Relaxed structures: ZrTiN2

Biaxial strain was applied to ZrTiN2 in the (0001) plane. Positive strain is tensile. Indices refer to the conventional cell of the ordered crystal (P3m1). On the cubic axes of the simpler crystal in which Ti and Zr aren't told apart, (0001) is of the type {111}. The atoms and the rest of the lattice relaxed, so that the only stress is the imposed one.

ZrTiN2 (P3m1), relaxed in LDA (VASP):
{"group": "P3m1", "cell": {"a": 3.086, "c": 15.091}, "sites": [["N", "1a", 0, 0, 0.0854], ["N", "1a", 0, 0, 0.5733], ["N", "1b", "1/3", "2/3", 0.2643], ["N", "1b", "1/3", "2/3", 0.7519], ["N", "1c", "2/3", "1/3", 0.4187], ["N", "1c", "2/3", "1/3", 0.9062], ["Ti", "1a", 0, 0, 0.3415], ["Ti", "1a", 0, 0, 0.8295], ["Ti", "1b", "1/3", "2/3", 0.4959], ["Zr", "1b", "1/3", "2/3", 0.9957], ["Zr", "1c", "2/3", "1/3", 0.1748], ["Zr", "1c", "2/3", "1/3", 0.6627]]}

ZrTiN2 (P3m1), -0.5% biaxial strain in the (0001) plane, relaxed in LDA (VASP):
{"group": "P3m1", "cell": {"a": 3.071, "c": 15.155}, "sites": [["N", "1a", 0, 0, 0.0854], ["N", "1a", 0, 0, 0.5731], ["N", "1b", "1/3", "2/3", 0.2646], ["N", "1b", "1/3", "2/3", 0.7521], ["N", "1c", "2/3", "1/3", 0.4187], ["N", "1c", "2/3", "1/3", 0.906], ["Ti", "1a", 0, 0, 0.3414], ["Ti", "1a", 0, 0, 0.8295], ["Ti", "1b", "1/3", "2/3", 0.496], ["Zr", "1b", "1/3", "2/3", 0.9958], ["Zr", "1c", "2/3", "1/3", 0.1748], ["Zr", "1c", "2/3", "1/3", 0.6627]]}

ZrTiN2 (P3m1), +0.5% biaxial strain in the (0001) plane, relaxed in LDA (VASP):
{"group": "P3m1", "cell": {"a": 3.102, "c": 15.026}, "sites": [["N", "1a", 0, 0, 0.0854], ["N", "1a", 0, 0, 0.5736], ["N", "1b", "1/3", "2/3", 0.264], ["N", "1b", "1/3", "2/3", 0.7517], ["N", "1c", "2/3", "1/3", 0.4187], ["N", "1c", "2/3", "1/3", 0.9064], ["Ti", "1a", 0, 0, 0.3416], ["Ti", "1a", 0, 0, 0.8296], ["Ti", "1b", "1/3", "2/3", 0.4957], ["Zr", "1b", "1/3", "2/3", 0.9956], ["Zr", "1c", "2/3", "1/3", 0.1748], ["Zr", "1c", "2/3", "1/3", 0.6628]]}

ZrTiN2 (P3m1), +1% biaxial strain in the (0001) plane, relaxed in LDA (VASP):
{"group": "P3m1", "cell": {"a": 3.117, "c": 14.958}, "sites": [["N", "1a", 0, 0, 0.0854], ["N", "1a", 0, 0, 0.5739], ["N", "1b", "1/3", "2/3", 0.2637], ["N", "1b", "1/3", "2/3", 0.7515], ["N", "1c", "2/3", "1/3", 0.4187], ["N", "1c", "2/3", "1/3", 0.9066], ["Ti", "1a", 0, 0, 0.3418], ["Ti", "1a", 0, 0, 0.8297], ["Ti", "1b", "1/3", "2/3", 0.4955], ["Zr", "1b", "1/3", "2/3", 0.9954], ["Zr", "1c", "2/3", "1/3", 0.1748], ["Zr", "1c", "2/3", "1/3", 0.6629]]}

ZrTiN2 (P3m1), +1% biaxial strain in the (0001) plane, other dimensions held, relaxed in LDA (VASP):
{"group": "P3m1", "cell": {"a": 3.117, "c": 15.091}, "sites": [["N", "1a", 0, 0, 0.0854], ["N", "1a", 0, 0, 0.5739], ["N", "1b", "1/3", "2/3", 0.2637], ["N", "1b", "1/3", "2/3", 0.7516], ["N", "1c", "2/3", "1/3", 0.4187], ["N", "1c", "2/3", "1/3", 0.9066], ["Ti", "1a", 0, 0, 0.3416], ["Ti", "1a", 0, 0, 0.8297], ["Ti", "1b", "1/3", "2/3", 0.4956], ["Zr", "1b", "1/3", "2/3", 0.9956], ["Zr", "1c", "2/3", "1/3", 0.1747], ["Zr", "1c", "2/3", "1/3", 0.6629]]}
